Tetragonal Ba2AuGaCl8 from first principles

This crystal was modelled from Ba2AuGaF8 (P4mm; itself made from BaSnF4 by substitution) by replacing F by Cl.

Structure relaxed by PBE+D3(BJ) in the program GPAW.

Computing times, on virtual CPUs of a shared server
Method | k-points | One run
PBE+D3(BJ) (GPAW) | 6×6×2 | 2.2 min on 4 CPUs
One run is the wall time to compute the 12-atom cell from scratch, at fixed geometry with those k-points, plus any analysis of its bands, orbitals and charges, which differs between methods.

A machine-learned potential finds that this structure, once disturbed, distorts and gains at least 101 meV per atom. The density of states is a broadened average over interpolated bands, and can be 20% or more from the value at the Fermi level itself. The orbitals' densities at the program's own Fermi level add up to more than the PBE+D3(BJ) density of states. Two such values in three are over 10% too low, and some by half.

The crystal is tetragonal (P4mm). Its primitive cell in fractional coordinates:
a, b, c = 4.9, 4.9, 13.569 Å; α, β, γ = 90°, 90°, 90°
Cl 0 0.5 0.8593
Cl 0.5 0 0.8593
Cl 0.5 0 0.1231
Cl 0 0.5 0.1231
Cl 0 0.5 0.4985
Cl 0.5 0 0.4985
Cl 0 0 0.3136
Cl 0.5 0.5 0.671
Ga 0 0 0.1428
Ba 0 0 0.6596
Ba 0.5 0.5 0.3707
Au 0.5 0.5 0.8805

Property | PBE+D3(BJ)
Formation energy (eV/atom) | −1.622
Volume per atom (Å³) | 27.15
Density of states within 0.4 eV of E_F (states/eV per atom) | 0.13

It has no band gap in PBE+D3(BJ), and the states at the Fermi level are mainly Cl p, Au d and Ga s.